Relaxed structures: FeSi

In FeSi, one Si atom in 16 was replaced by Li or Cu. All runs used one cell of 32 atoms, in which the atoms and the lattice relaxed.

Li substituting for Si in FeSi (P213), 1 in 16, spin-polarized, relaxed in r2SCAN (doubtful: the cells may be in different spin or electronic states, so their differences needn't come from the stated change):
{"group": "R3", "cell": {"a": 12.564, "c": 7.743}, "sites": [["Fe", "3a", 0, 0, 0.9029], ["Fe", "9b", 0.0437, 0.7015, 0.7017], ["Fe", "9b", 0.0479, 0.2087, 0.7067], ["Fe", "9b", 0.1307, 0.0108, 0.3654], ["Fe", "9b", 0.16, 0.4537, 0.7042], ["Fe", "9b", 0.1653, 0.3344, 0.2207], ["Li", "3a", 0, 0, 0.6039], ["Si", "9b", 0.0012, 0.5021, 0.5954], ["Si", "9b", 0.0198, 0.3863, 0.1362], ["Si", "9b", 0.021, 0.8839, 0.135], ["Si", "9b", 0.0328, 0.8176, 0.4724], ["Si", "9b", 0.1906, 0.7153, 0.4601]]}

Li substituting for Si in FeSi (P213), 1 in 16, spin-polarized, relaxed in PBEsol (doubtful):
{"group": "R3", "cell": {"a": 12.437, "c": 7.649}, "sites": [["Fe", "3a", 0, 0, 0.897], ["Fe", "9b", 0.0442, 0.7032, 0.7045], ["Fe", "9b", 0.0476, 0.2079, 0.7063], ["Fe", "9b", 0.129, 0.0098, 0.3659], ["Fe", "9b", 0.1582, 0.4536, 0.7045], ["Fe", "9b", 0.1666, 0.3337, 0.2205], ["Li", "3a", 0, 0, 0.6012], ["Si", "9b", 0.0224, 0.885, 0.1333], ["Si", "9b", 0.0226, 0.3871, 0.1365], ["Si", "9b", 0.0308, 0.8148, 0.4727], ["Si", "9b", 0.1658, 0.8318, 0.9254], ["Si", "9b", 0.1924, 0.7182, 0.4644]]}

Li substituting for Si in FeSi (P213), 1 in 16, spin-polarized, relaxed in r2SCAN+rVV10 (doubtful: the cells may be in different spin or electronic states, so their differences needn't come from the stated change):
{"group": "R3", "cell": {"a": 12.54, "c": 7.719}, "sites": [["Fe", "3a", 0, 0, 0.9052], ["Fe", "9b", 0.0445, 0.7015, 0.7012], ["Fe", "9b", 0.0488, 0.2089, 0.7066], ["Fe", "9b", 0.1318, 0.0126, 0.3666], ["Fe", "9b", 0.1634, 0.4564, 0.7032], ["Fe", "9b", 0.1658, 0.3355, 0.2202], ["Li", "3a", 0, 0, 0.6041], ["Si", "9b", 0.0026, 0.5027, 0.595], ["Si", "9b", 0.0193, 0.386, 0.1372], ["Si", "9b", 0.022, 0.8822, 0.1394], ["Si", "9b", 0.0344, 0.818, 0.4718], ["Si", "9b", 0.1906, 0.7158, 0.4557]]}

Cu substituting for Si in FeSi (P213), 1 in 16, spin-polarized, relaxed in r2SCAN (doubtful: the cells may be in different spin or electronic states, so their differences needn't come from the stated change):
{"group": "R3", "cell": {"a": 12.59, "c": 7.747}, "sites": [["Cu", "3a", 0, 0, 0.6023], ["Fe", "3a", 0, 0, 0.9091], ["Fe", "9b", 0.0429, 0.7021, 0.7022], ["Fe", "9b", 0.0504, 0.2104, 0.7066], ["Fe", "9b", 0.1338, 0.0131, 0.3657], ["Fe", "9b", 0.1647, 0.4574, 0.7026], ["Fe", "9b", 0.1661, 0.3351, 0.2204], ["Si", "9b", 0.0028, 0.5027, 0.596], ["Si", "9b", 0.0198, 0.3851, 0.1354], ["Si", "9b", 0.0225, 0.8808, 0.1417], ["Si", "9b", 0.0334, 0.8188, 0.4711], ["Si", "9b", 0.192, 0.7182, 0.4545]]}

Cu substituting for Si in FeSi (P213), 1 in 16, spin-polarized, relaxed in PBEsol (doubtful):
{"group": "R3", "cell": {"a": 12.441, "c": 7.678}, "sites": [["Cu", "3a", 0, 0, 0.5996], ["Fe", "3a", 0, 0, 0.902], ["Fe", "9b", 0.0441, 0.7036, 0.7045], ["Fe", "9b", 0.0479, 0.2084, 0.707], ["Fe", "9b", 0.1297, 0.0098, 0.3643], ["Fe", "9b", 0.1579, 0.4529, 0.7044], ["Fe", "9b", 0.1666, 0.3334, 0.2202], ["Si", "9b", 0.0226, 0.8849, 0.1332], ["Si", "9b", 0.0228, 0.387, 0.1362], ["Si", "9b", 0.0306, 0.8145, 0.4724], ["Si", "9b", 0.1659, 0.8317, 0.9256], ["Si", "9b", 0.1924, 0.7189, 0.465]]}

Cu substituting for Si in FeSi (P213), 1 in 16, spin-polarized, relaxed in r2SCAN+rVV10 (doubtful: the cells may be in different spin or electronic states, so their differences needn't come from the stated change):
{"group": "R3", "cell": {"a": 12.562, "c": 7.729}, "sites": [["Cu", "3a", 0, 0, 0.6021], ["Fe", "3a", 0, 0, 0.9087], ["Fe", "9b", 0.0432, 0.702, 0.7022], ["Fe", "9b", 0.0503, 0.2101, 0.7064], ["Fe", "9b", 0.1337, 0.013, 0.3658], ["Fe", "9b", 0.1642, 0.4572, 0.7026], ["Fe", "9b", 0.166, 0.335, 0.2207], ["Si", "9b", 0.0026, 0.5026, 0.596], ["Si", "9b", 0.0196, 0.3851, 0.1354], ["Si", "9b", 0.0223, 0.8809, 0.1414], ["Si", "9b", 0.0333, 0.8186, 0.471], ["Si", "9b", 0.1917, 0.7181, 0.4549]]}
